Crystal record: Cs6AuCuO2 (P-6m2)

The starting structure is that of Cs3AuO (P6_3/mmc), with half of the Au replaced by Cu in one ordered arrangement.

The geometry is from PBEsol (Quantum ESPRESSO, 45 Ry cutoff) under symmetry constraints. Single-point runs followed with the hybrid HSEsol (VASP) and r2SCAN (VASP). Values from the machine-learned potential MACE-MPA-0 follow a separate relaxation.

Computing times, on virtual CPUs of a shared server
Method | k-points | One run
PBEsol (Quantum ESPRESSO) | 4×4×4 | 2.2 min on 8 CPUs
r2SCAN (VASP) | 4×4×4 | not given
HSEsol (VASP) | 2×2×2 | not given
MACE-MPA-0 | n/a | under 1 s on 1 CPU
One run is the wall time to compute the 10-atom cell from scratch, at fixed geometry with those k-points, plus any analysis of its bands, orbitals and charges, which differs between methods.

Property | Method and value
Band gap (eV) | PBEsol gives 1.56, HSEsol gives 2.37, r2SCAN gives 1.81
Formation energy (eV/atom) | PBEsol gives −0.602, MACE-MPA-0 gives −0.644
Volume per atom (Å³) | PBEsol gives 36.08, MACE-MPA-0 gives 39.44
Bulk modulus (GPa) | MACE-MPA-0 gives 12

In PBEsol the gap is direct; the valence edge is mainly O p.

At 0 K, MACE-MPA-0 finds a vibration that is very soft or unstable.

The crystal is hexagonal (P-6m2). Its primitive cell in POSCAR format:
Cs6AuCuO2
1.0
3.8677 6.6991 0
-7.7355 0 0
0 0 6.9634
O Cu Cs Au
2 1 6 1
Direct
0 0 0.7502
0 0 0.2498
0.6667 0.3333 0
0.1599 0.3198 0
0.8403 0.1597 0.5
0.3194 0.1597 0.5
0.6802 0.8401 0
0.1599 0.8401 0
0.8403 0.6806 0.5
0.3333 0.6667 0.5